Relaxed structures: SnSi3O8

In SnSi3O8, one Si atom in 12 (site 2 of 2) was replaced by B or Sb. All runs used one cell of 48 atoms, in which the atoms and the lattice relaxed.

Sb substituting for Si (site 2 of 2) in SnSi3O8 (P2/m), 1 in 12, relaxed in PBE:
{"group": "C2/m", "cell": {"a": 8.842, "b": 11.53, "c": 9.854, "beta": 115.46}, "sites": [["O", "4i", 0.0017, 0, 0.1882], ["O", "4i", 0.0144, 0.5, 0.8341], ["O", "4i", 0.2234, 0.5, 0.6385], ["O", "4i", 0.2494, 0, 0.656], ["O", "8j", 0.0032, 0.2534, 0.829], ["O", "8j", 0.0457, 0.3777, 0.4054], ["O", "8j", 0.0546, 0.1451, 0.4034], ["O", "8j", 0.1886, 0.1243, 0.1107], ["O", "8j", 0.1975, 0.375, 0.1155], ["O", "8j", 0.2233, 0.2514, 0.6465], ["Sb", "2c", 0, 0, 0.5], ["Si", "2d", 0, 0.5, 0.5], ["Si", "4h", 0, 0.2583, 0.5], ["Si", "8j", 0.1212, 0.3756, 0.258], ["Si", "8j", 0.1381, 0.1288, 0.2677], ["Sn", "4e", 0.25, 0.25, 0], ["Sn", "4i", 0.2405, 0, 0.9931]]}
